Crystal record: Ag3CuAl2 (Pm)

This crystal was derived from Ti3CuAl2 (Pm; itself made from Al by substitution) by replacing Ti by Ag.

Method
PBEsol: plane-wave DFT (our DFT code), gave the structure
r2SCAN: meta-GGA DFT (our DFT code), relaxed for itself

Computing times, on virtual CPUs of a shared AMD EPYC server
Method | k-points | One run
PBEsol (our DFT code) | 8×12×5 | 68 s on 1 CPU
r2SCAN (our DFT code) | 8×12×5 | 1.8 min on 1 CPU
mBEEF (VASP) | 8×12×5 | not given
HSE06 (our DFT code) | 7×10×4 | 69 s on 4 CPUs
HSE12+SOC (our DFT code) | 7×10×4 | 3.6 min on 12 CPUs
One run is the wall time to compute the 6-atom cell from scratch, at fixed geometry with those k-points, plus any analysis of its bands, orbitals and charges, which differs between methods.

The cell's proportions changed by 54% as it relaxed. PBEsol: This metal's shear constants change too much with the k-mesh or smearing to give. The plasma energy is the unscreened one, from the bands' slopes on the Fermi surface, which was sampled on a fine grid of its own, and not on the k-mesh. It is not the plasmon's energy, which is shifted by transitions between bands. Among metals that have been measured, Drude fits to optical data mostly come within 10% of such values for simple and noble metals. They are up to about 40% lower for transition metals and their compounds, and lower still for strongly correlated ones. The mean over directions is a root mean square. The resistivity is only the part that phonons cause in a perfect, ordered crystal, by the Boltzmann equation with harmonic phonons and no thermal expansion. In tests, half of 74 compounds measured 1.1 to 2 times r2SCAN's value, or 1.2 to 2.1 times PBEsol's, in part from their defects. A quarter measured more, carbides often several times as much, and a few about a third less than was computed. The mean over directions is the inverse of the mean conductivity, and is near a polycrystal's value.

Structure
The crystal is monoclinic (Pm). Its primitive cell in POSCAR format:
Ag3CuAl2
1.0
4.0694 0 -0.7364
0 3.5948 0
-1.0295 0 6.4196
Al Ag Cu
2 3 1
Direct
0.4966 0.5 0.9886
0.8283 0.5 0.6591
0.9927 0 0.9842
0.1789 0.5 0.3556
0.6652 0 0.3274
0.3383 0 0.685

Properties
Property | Method and value
Formation energy (eV/atom) | PBEsol gives −0.101, r2SCAN gives −0.050
Volume per atom (Å³) | PBEsol gives 15.20, r2SCAN gives 15.48
Resistivity from phonons at 300 K (mean over directions), in μΩ cm | PBEsol gives 7.0
Drude plasma energy (mean over directions), in eV | PBEsol gives 7.47, r2SCAN gives 7.21

It has no band gap in PBEsol. It has none in HSE06 or HSE12+SOC either. The machine-learned potential PET-OMAD-S has no result, as it relaxes the parent to another structure. The force field EAM has no result, as it relaxes the parent to another structure.

Stability
At 0 K, PBEsol finds no imaginary vibration in a supercell of 144 atoms.